Crystal record: Hf2TaC2 (R-3m)

Hf2TaC2 was derived from Hf2ZrC2 (R-3m) by replacing Zr by Ta.

We optimised the atoms and lattice with plane-wave PBEsol in our DFT code, keeping the symmetry. For comparison we relaxed it with the hybrid HSE06 (our DFT code).

Computing times, on virtual CPUs of a shared AMD EPYC server
Method | k-points | One run
PBEsol (our DFT code) | 12×12×12 | 37 s on 1 CPU
r2SCAN (our DFT code) | 12×12×12 | 65 s on 1 CPU
r2SCAN-L (VASP) | 12×12×12 | not given
HSEsol (our DFT code) | 10×10×10 | 26 s on 8 CPUs
HSE06 (our DFT code) | 10×10×10 | 30 s on 8 CPUs
One run is the wall time to compute the 5-atom cell from scratch, at fixed geometry with those k-points, plus any analysis of its bands, orbitals and charges, which differs between methods.

The formation energy's elemental references include diamond-cubic C. The plasma energy is the unscreened one, from the bands' slopes on the Fermi surface, which was sampled on a fine grid of its own, and not on the k-mesh. It is not the plasmon's energy, which is shifted by transitions between bands. Among metals that have been measured, Drude fits to optical data mostly come within 10% of such values for simple and noble metals. They are up to about 40% lower for transition metals and their compounds, and lower still for strongly correlated ones. The mean over directions is a root mean square. Spin-orbit coupling can matter with Hf and Ta: in tests on metals with 5d elements, it lowered the plasma energy by 5% typically and 17% at most. The product ρλ of resistivity and mean free path follows from the Fermi surface alone, which was sampled on a fine grid of its own, and not on the k-mesh. It assumes one mean free path λ for all electrons, and gives neither ρ nor λ by itself. The smaller it is, the less resistivity a thin film's or wire's surfaces add. As a guide to real films it is rough: among metals that have been measured, fits to resistivity against thickness match it for some, and are larger for most, at times tenfold. The mean over directions is a harmonic one. Spin-orbit coupling can matter with Hf and Ta: in tests on W and Pt, it raised ρλ by 10 to 25%. HSE06 tends to make a metal's bands too wide and its moments too large, so a GGA is often nearer to measurement.

Trigonal, R-3m (No. 166, hexagonal axes), with a = 3.210 Å, c = 23.182 Å
C 6c (0, 0, 0.3886)
Ta 3a (0, 0, 0)
Hf 6c (0, 0, 0.2250)

Formation energy (eV/atom): PBEsol gives −0.775, HSE06 gives −0.824
Volume per atom (Å³): PBEsol gives 13.79, HSE06 gives 14.11
Drude plasma energy (mean over directions), in eV: PBEsol gives 3.67
Resistivity times mean free path, ρλ (mean over directions), in 10⁻¹⁶ Ω m²: PBEsol gives 12.7

It has no band gap in PBEsol. It has none in HSEsol or HSE06 either.

At 0 K, PBEsol finds an imaginary vibration in a supercell of 625 atoms, which may only come from too few k-points, though HSE06 finds no imaginary vibration at the zone centre.